Relaxed structures: Ga8P3As5

In Ga8P3As5, every Ga atom was replaced by Al or In. Each began in the structure of Ga8P3As5, and the atoms and the lattice relaxed within its symmetry.

Al8P3As5 (P2), relaxed in PBEsol (VASP):
{"group": "P2", "cell": {"a": 7.923, "b": 5.6, "c": 8.853, "beta": 116.55}, "sites": [["Al", "1b", 0, 0.4828, 0.5], ["Al", "1d", 0.5, 0.505, 0.5], ["Al", "2e", 0.1167, 0.9967, 0.2442], ["Al", "2e", 0.2419, 0.5018, 0.995], ["Al", "2e", 0.3698, 0.0078, 0.751], ["As", "1c", 0.5, 0.7497, 0], ["As", "2e", 0.2449, 0.7503, 0.5001], ["As", "2e", 0.3717, 0.2502, 0.2481], ["P", "1a", 0, 0.7495, 0], ["P", "2e", 0.1233, 0.2497, 0.7519]]}

In8P3As5 (P2), relaxed in PBEsol (VASP):
{"group": "P2", "cell": {"a": 8.502, "b": 6.012, "c": 9.497, "beta": 116.5}, "sites": [["As", "1c", 0.5, 0.7495, 0], ["As", "2e", 0.245, 0.7504, 0.5004], ["As", "2e", 0.3719, 0.2503, 0.2485], ["In", "1b", 0, 0.4827, 0.5], ["In", "1d", 0.5, 0.5057, 0.5], ["In", "2e", 0.1174, 0.9965, 0.2447], ["In", "2e", 0.2425, 0.5016, 0.9955], ["In", "2e", 0.3703, 0.0078, 0.7511], ["P", "1a", 0, 0.7494, 0], ["P", "2e", 0.1233, 0.2497, 0.7519]]}

Al8P3As5 (P2), held on the lattice of Ga8P3As5, relaxed in r2SCAN (VASP):
{"group": "P2", "cell": {"a": 7.898, "b": 5.581, "c": 8.824, "beta": 116.54}, "sites": [["Al", "1b", 0, 0.4841, 0.5], ["Al", "1d", 0.5, 0.5042, 0.5], ["Al", "2e", 0.1171, 0.9971, 0.2444], ["Al", "2e", 0.2423, 0.5018, 0.9951], ["Al", "2e", 0.3701, 0.0072, 0.7508], ["As", "1c", 0.5, 0.7498, 0], ["As", "2e", 0.2453, 0.7502, 0.4999], ["As", "2e", 0.3719, 0.2502, 0.248], ["P", "1a", 0, 0.7495, 0], ["P", "2e", 0.1234, 0.2497, 0.7516]]}

Al8P3As5 (P2), held on the lattice of Ga8P3As5, relaxed in PBEsol (VASP):
{"group": "P2", "cell": {"a": 7.886, "b": 5.573, "c": 8.809, "beta": 116.54}, "sites": [["Al", "1b", 0, 0.4825, 0.5], ["Al", "1d", 0.5, 0.5052, 0.5], ["Al", "2e", 0.1167, 0.9966, 0.2442], ["Al", "2e", 0.2419, 0.5019, 0.9951], ["Al", "2e", 0.3698, 0.008, 0.751], ["As", "1c", 0.5, 0.7496, 0], ["As", "2e", 0.2448, 0.7503, 0.5002], ["As", "2e", 0.3716, 0.2501, 0.2482], ["P", "1a", 0, 0.7494, 0], ["P", "2e", 0.1233, 0.2497, 0.7519]]}
